Relaxed structures: Ir2Co5

Films of Ir2Co5 with (001) faces were cut to different thicknesses. Each has the bulk's composition, and bare surfaces. Indices refer to the conventional cell of the ordered crystal (C2/m). On the cubic axes of the simpler crystal in which Co and Ir aren't told apart, (001) is of the type {210}. The in-plane lattice was held at the bulk's, and all atoms relaxed.

Ir2Co5 (C2/m), spin-polarized, relaxed in r2SCAN (VASP):
{"group": "C2/m", "cell": {"a": 8.157, "b": 3.64, "c": 5.803, "beta": 98.08}, "sites": [["Co", "2a", 0, 0, 0], ["Co", "4i", 0.1444, 0, 0.4259], ["Co", "4i", 0.2147, 0.5, 0.1417], ["Ir", "4i", 0.0735, 0.5, 0.7192]]}

The (001) surface of Ir2Co5 (C2/m), 5.6 Å film, spin-polarized, relaxed in r2SCAN (VASP):
7
Lattice="3.6398 0 0 -1.8199 4.0782 0 0 0 17.7719" pbc="T T F"
Co 0 1.586 6.66
Ir 0 4.018 7.275
Co 1.82 2.415 8.065
Co 0 0.79 8.886
Co 0 3.244 9.707
Ir 1.82 1.641 10.497
Co 1.82 4.073 11.112

The (001) surface of Ir2Co5 (C2/m), 5.6 Å film, spin-polarized, relaxed in PBEsol (VASP):
7
Lattice="3.5358 0 0 -1.7679 3.9694 0 0 0 17.7719" pbc="T T F"
Co 0 1.565 6.633
Ir 0 3.925 7.25
Co 1.768 2.344 8.089
Co 0 0.769 8.886
Co 0 3.164 9.683
Ir 1.768 1.583 10.522
Co 1.768 3.944 11.139

The (001) surface of Ir2Co5 (C2/m), 11.2 Å film, spin-polarized, relaxed in r2SCAN (VASP):
14
Lattice="3.6398 0 0 -1.8199 4.0782 0 0 0 23.3814" pbc="T T F"
Co 0 1.623 6.586
Ir 0 4.046 7.203
Co 1.82 2.434 8.012
Co 0 0.761 8.81
Co 0 3.232 9.624
Ir 1.82 1.616 10.428
Co 1.82 4.037 11.263
Co 0 2.413 12.118
Ir 1.82 0.755 12.954
Co 1.82 3.217 13.757
Co 0 1.61 14.572
Co 0 4.015 15.369
Ir 1.82 2.403 16.178
Co 0 0.748 16.795

The (001) surface of Ir2Co5 (C2/m), 11.2 Å film, spin-polarized, relaxed in PBEsol (VASP):
14
Lattice="3.5358 0 0 -1.7679 3.9694 0 0 0 23.3814" pbc="T T F"
Co 0 1.569 6.632
Ir 0 3.945 7.275
Co 1.768 2.359 8.066
Co 0 0.749 8.865
Co 0 3.141 9.672
Ir 1.768 1.564 10.468
Co 1.768 3.911 11.291
Co 0 2.367 12.09
Ir 1.768 0.744 12.913
Co 1.768 3.136 13.709
Co 0 1.559 14.517
Co 0 3.918 15.315
Ir 1.768 2.333 16.107
Co 0 0.739 16.75

The (001) surface of Ir2Co5 (C2/m), 16.8 Å film, spin-polarized, relaxed in r2SCAN (VASP):
21
Lattice="3.6398 0 0 -1.8199 4.0782 0 0 0 28.9909" pbc="T T F"
Co 0 1.622 6.526
Ir 0 4.045 7.143
Co 1.82 2.432 7.951
Co 0 0.762 8.748
Co 0 3.234 9.564
Ir 1.82 1.615 10.365
Co 1.82 4.032 11.199
Co 0 2.418 12.051
Ir 1.82 0.757 12.886
Co 1.82 3.221 13.683
Co 0 1.581 14.495
Co 0 4.019 15.308
Ir 1.82 2.405 16.105
Co 0 0.744 16.94
Co 0 3.208 17.792
Ir 1.82 1.547 18.626
Co 1.82 4.006 19.427
Co 0 2.4 20.243
Co 1.82 0.729 21.04
Ir 1.82 3.195 21.848
Co 0 1.54 22.465

The (001) surface of Ir2Co5 (C2/m), 16.8 Å film, spin-polarized, relaxed in PBEsol (VASP):
21
Lattice="3.5358 0 0 -1.7679 3.9694 0 0 0 28.9909" pbc="T T F"
Co 0 1.569 6.629
Ir 0 3.943 7.271
Co 1.768 2.358 8.07
Co 0 0.747 8.869
Co 0 3.147 9.671
Ir 1.768 1.572 10.473
Co 1.768 3.919 11.283
Co 0 2.361 12.101
Ir 1.768 0.743 12.926
Co 1.768 3.135 13.695
Co 0 1.539 14.495
Co 0 3.912 15.296
Ir 1.768 2.334 16.065
Co 0 0.716 16.89
Co 0 3.128 17.708
Ir 1.768 1.505 18.518
Co 1.768 3.9 19.32
Co 0 2.33 20.122
Co 1.768 0.719 20.921
Ir 1.768 3.104 21.72
Co 0 1.509 22.362
